Crystal record: CeCdPO (R-3m)

This crystal was built from CeZnPO (R-3m) by replacing Zn by Cd.

Method
PBEsol: plane-wave DFT (VASP), gave the structure
MACE-MPA-0: machine-learned potential, relaxed for itself

Computing times, on virtual CPUs of a shared AMD EPYC server
Method | k-points | One run
PBEsol (VASP) | 11×11×11 | 3.1 min on 12 CPUs
MACE-MPA-0 | n/a | under 1 s on 1 CPU
One run is the wall time to compute the 8-atom cell from scratch, at fixed geometry with those k-points, plus any analysis of its bands, orbitals and charges, which differs between methods.

The formation energy's elemental references include orthorhombic P. The spins were started parallel, and another order may lie lower.

Structure
data_CeCdPO
_symmetry_space_group_name_H-M 'R-3m'
_symmetry_Int_Tables_number 166
_cell_length_a 4.069
_cell_length_b 4.069
_cell_length_c 31.445
_cell_angle_alpha 90
_cell_angle_beta 90
_cell_angle_gamma 120
loop_
_atom_site_label
_atom_site_fract_x
_atom_site_fract_y
_atom_site_fract_z
O1 0 0 0.1935
P1 0 0 0.3941
Cd1 0 0 0.303
Ce1 0 0 0.1216

Ce has 4 O at 2.26 to 2.42 and 3 P at 3.03 Å.

Stability
At 0 K, MACE-MPA-0 finds no imaginary vibration in a supercell of 32 atoms.

Properties
Property | Method and value
Formation energy (eV/atom) | PBEsol gives −1.708, MACE-MPA-0 gives −1.804
Spin moment per atom (μB) | PBEsol gives 0.25
Volume per atom (Å³) | PBEsol gives 18.78, MACE-MPA-0 gives 19.76
Bulk modulus (GPa) | MACE-MPA-0 gives 82

It has no band gap in PBEsol.